Cubic Nb6WAl from first principles

The starting structure is a calculated one from the Alexandria database (agm003768058).

We optimised the atoms and lattice with plane-wave r2SCAN in our DFT code, keeping the symmetry. For comparison we relaxed it with PBEsol (our DFT code).

Computing times, on virtual CPUs of a shared AMD EPYC server
Method | k-points | One run
r2SCAN (our DFT code) | 8×8×8 | 40 s on 1 CPU
PBEsol (our DFT code) | 8×8×8 | 20 s on 1 CPU
TASK (VASP) | 8×8×8 | not given
r2SCAN+D3(BJ)+SOC (our DFT code) | 8×8×8 | 83 s on 1 CPU
HSE06 (our DFT code) | 7×7×7 | 40 s on 6 CPUs
PBEsol+DMFT (w2dynamics) | 8×8×8 | not given
One run is the wall time to compute the 8-atom cell from scratch, at fixed geometry with those k-points, plus any analysis of its bands, orbitals and charges, which differs between methods. DMFT's k-points and times are for primitive cells, which can have fewer atoms, and one run covers its bands and all the iterations of its loop.

The resistivity is only the part that phonons cause in a perfect, ordered crystal, by the Boltzmann equation with harmonic phonons and no thermal expansion. In tests, half of 74 compounds measured 1.1 to 2 times r2SCAN's value, or 1.2 to 2.1 times PBEsol's, in part from their defects. A quarter measured more, carbides often several times as much, and a few about a third less than was computed. Spin-orbit coupling is left out, and can matter with W: in tests with Ta, W, Re, Ir and Pt, leaving it out put the resistivity 4 to 36% low. With a mean free path under about 3 nm a real metal's resistivity begins to saturate. That is left out, and may be why PBEsol puts titanium's and vanadium's about 25% high. Vanadium's is 60% high in r2SCAN, which makes its coupling too strong.

data_Nb6WAl
_symmetry_space_group_name_H-M 'Pm-3'
_symmetry_Int_Tables_number 200
_cell_length_a 5.195
_cell_length_b 5.195
_cell_length_c 5.195
_cell_angle_alpha 90
_cell_angle_beta 90
_cell_angle_gamma 90
loop_
_atom_site_label
_atom_site_fract_x
_atom_site_fract_y
_atom_site_fract_z
Al1 0.5 0.5 0.5
Nb1 0 0.5 0.245
W1 0 0 0

At 0 K, r2SCAN finds no imaginary vibration in a supercell of 64 atoms.

Property | r2SCAN | PBEsol
Formation energy (eV/atom) | −0.138 | −0.119
Volume per atom (Å³) | 17.52 | 17.12
Resistivity from phonons at 300 K (mean over directions), in μΩ cm | 54.6 | 44.0
Bulk modulus (GPa) | n/a | 193

It has no band gap in r2SCAN, and the states at the Fermi level are mainly Nb d. It has none in HSE06 either. Dynamical mean-field theory (PBEsol+DMFT in w2dynamics; U = 3 eV and J = 0.48 eV on Nb d) describes the paramagnet at 600 K. Such results depend on U and J. The paramagnet is a Fermi liquid. It has a mass enhancement of 1.1 and no large unscreened d moment.